Relaxed structures: Ga3BP4

Hydrostatic pressure was applied to Ga3BP4. The atoms and the lattice relaxed at each pressure.

Ga3BP4 (R3m), at 5 GPa, relaxed in PBEsol (Quantum ESPRESSO):
{"group": "R3m", "cell": {"a": 3.626, "c": 36.022}, "sites": [["B", "3a", 0, 0, 0.2487], ["Ga", "3a", 0, 0, 0.5041], ["Ga", "3a", 0, 0, 0.7497], ["Ga", "3a", 0, 0, 0.9952], ["P", "3a", 0, 0, 0.1949], ["P", "3a", 0, 0, 0.4404], ["P", "3a", 0, 0, 0.686], ["P", "3a", 0, 0, 0.9311]]}

Ga3BP4 (R3m), at 5 GPa, relaxed in r2SCAN (VASP):
{"group": "R3m", "cell": {"a": 3.643, "c": 36.066}, "sites": [["B", "3a", 0, 0, 0.2484], ["Ga", "3a", 0, 0, 0.504], ["Ga", "3a", 0, 0, 0.7498], ["Ga", "3a", 0, 0, 0.9955], ["P", "3a", 0, 0, 0.1946], ["P", "3a", 0, 0, 0.4403], ["P", "3a", 0, 0, 0.686], ["P", "3a", 0, 0, 0.9313]]}

Ga3BP4 (R3m), at 10 GPa, relaxed in PBEsol (Quantum ESPRESSO):
{"group": "R3m", "cell": {"a": 3.574, "c": 35.64}, "sites": [["B", "3a", 0, 0, 0.249], ["Ga", "3a", 0, 0, 0.5039], ["Ga", "3a", 0, 0, 0.7495], ["Ga", "3a", 0, 0, 0.995], ["P", "3a", 0, 0, 0.195], ["P", "3a", 0, 0, 0.4405], ["P", "3a", 0, 0, 0.686], ["P", "3a", 0, 0, 0.931]]}

Ga3BP4 (R3m), at 10 GPa, relaxed in r2SCAN (VASP):
{"group": "R3m", "cell": {"a": 3.591, "c": 35.685}, "sites": [["B", "3a", 0, 0, 0.7513], ["Ga", "3a", 0, 0, 0.0047], ["Ga", "3a", 0, 0, 0.2503], ["Ga", "3a", 0, 0, 0.4961], ["P", "3a", 0, 0, 0.0687], ["P", "3a", 0, 0, 0.314], ["P", "3a", 0, 0, 0.5596], ["P", "3a", 0, 0, 0.8053]]}

Ga3BP4 (R3m), at 20 GPa, relaxed in PBEsol (Quantum ESPRESSO):
{"group": "R3m", "cell": {"a": 3.487, "c": 35.055}, "sites": [["B", "3a", 0, 0, 0.7505], ["Ga", "3a", 0, 0, 0.0055], ["Ga", "3a", 0, 0, 0.2508], ["Ga", "3a", 0, 0, 0.4963], ["P", "3a", 0, 0, 0.0692], ["P", "3a", 0, 0, 0.3139], ["P", "3a", 0, 0, 0.5593], ["P", "3a", 0, 0, 0.8046]]}

Ga3BP4 (R3m), at 20 GPa, relaxed in r2SCAN (VASP):
{"group": "R3m", "cell": {"a": 3.507, "c": 35.086}, "sites": [["B", "3a", 0, 0, 0.7508], ["Ga", "3a", 0, 0, 0.0052], ["Ga", "3a", 0, 0, 0.2506], ["Ga", "3a", 0, 0, 0.4963], ["P", "3a", 0, 0, 0.0689], ["P", "3a", 0, 0, 0.3139], ["P", "3a", 0, 0, 0.5594], ["P", "3a", 0, 0, 0.8049]]}
